Relaxed structures: Pb7S6Se

One point defect at a time was put into Pb7S6Se: S vacancy (site 2 of 3); Pb vacancy (site 4 of 4); S interstitial. The perfect cell has 28 atoms. Its lattice was held, and the atoms relaxed.

Pb7S6Se (C2/m), relaxed in PBE:
{"group": "C2/m", "cell": {"a": 18.614, "b": 4.27, "c": 10.459, "beta": 112.0}, "sites": [["Pb", "2c", 0, 0, 0.5], ["Pb", "4i", 0.074, 0.5, 0.2224], ["Pb", "4i", 0.1447, 0, 0.9263], ["Pb", "4i", 0.2146, 0.5, 0.6446], ["S", "4i", 0.0719, 0.5, 0.7133], ["S", "4i", 0.1441, 0, 0.4334], ["S", "4i", 0.2128, 0.5, 0.1423], ["Se", "2a", 0, 0, 0]]}

A neutral S vacancy (site 2 of 3) in Pb7S6Se (C2/m), 28-atom cell, relaxed in PBE:
27
Lattice="0 -8.5397 0 9.3072 -2.1349 0.0003 -3.9186 -4.2698 9.6968" pbc="T T T"
Se -0.005 -8.533 0.033
Se 0.008 -4.27 0.057
Pb 6.317 -6.415 0.706
Pb 6.316 -2.13 0.706
S 3.393 -6.422 1.393
S 3.389 -2.117 1.383
Pb 0.5 -6.454 2.215
Pb 0.521 -2.077 2.216
S 6.816 -8.551 2.78
S 6.855 -4.266 2.782
Pb 3.857 -8.529 3.449
Pb 3.92 -4.278 3.447
S 0.989 -4.27 4.205
Pb -1.922 -8.542 4.827
Pb 7.334 -6.403 4.843
S 4.444 -10.664 5.496
S 4.401 -6.406 5.486
Pb 1.471 -10.656 6.214
Pb 1.462 -6.435 6.201
S -1.435 -10.658 6.903
S -1.435 -6.42 6.911
Pb 4.895 -12.79 7.549
Pb 4.883 -8.557 7.558
S 1.982 -12.804 8.257
S 1.993 -8.549 8.287
Pb -0.94 -12.813 8.978
Pb -0.943 -8.537 8.978

A neutral Pb vacancy (site 4 of 4) in Pb7S6Se (C2/m), 28-atom cell, relaxed in PBE:
{"group": "P-1", "cell": {"a": 8.54, "b": 9.549, "c": 11.297, "alpha": 104.69, "beta": 112.21, "gamma": 102.92}, "sites": [["Pb", "1f", 0.5, 0, 0.5], ["Pb", "2i", 0.0683, 0.5726, 0.3579], ["Pb", "2i", 0.1461, 0.1453, 0.2261], ["Pb", "2i", 0.2179, 0.7129, 0.0798], ["Pb", "2i", 0.2799, 0.2855, 0.9201], ["Pb", "2i", 0.3459, 0.8535, 0.7728], ["Pb", "2i", 0.4278, 0.4242, 0.646], ["S", "2i", 0.0356, 0.3015, 0.4242], ["S", "2i", 0.1147, 0.8578, 0.2747], ["S", "2i", 0.191, 0.4319, 0.1492], ["S", "2i", 0.3266, 0.5708, 0.8506], ["S", "2i", 0.4106, 0.1504, 0.7226], ["S", "2i", 0.4604, 0.7151, 0.5694], ["Se", "2i", 0.2487, 0.0024, 0.9985]]}

A neutral S interstitial in Pb7S6Se (C2/m), 28-atom cell, relaxed in PBE:
29
Lattice="0 -8.5397 0 9.3072 -2.1349 0.0003 -3.9186 -4.2698 9.6968" pbc="T T T"
Pb 6.343 -6.163 0.532
Pb 6.294 -2.263 0.563
S 3.561 -6.308 1.319
S 3.368 -2.182 1.431
Pb 0.776 -6.375 2.018
S 6.054 -8.46 2.129
Pb 0.476 -2.151 2.183
S 6.853 -4.259 2.78
S 7.634 -8.62 3.427
Pb 3.931 -4.252 3.421
Pb 3.65 -8.58 3.603
S 1.026 -4.231 4.147
S 0.829 -8.623 4.25
Pb -1.979 -8.766 5.037
Pb -1.948 -4.15 5.004
S 4.371 -10.635 5.498
S 4.429 -6.437 5.501
Pb 1.465 -10.714 6.231
Pb 1.421 -6.356 6.202
S -1.442 -6.346 6.967
S -1.402 -10.738 7.129
Pb 4.922 -8.511 7.489
Pb 4.826 -12.846 7.596
S 1.965 -8.483 8.094
S 1.99 -12.86 8.263
Pb -0.904 -12.857 9.033
Pb -0.939 -8.505 9.011
Se 5.376 -14.925 9.695
Se -3.887 -8.57 9.682
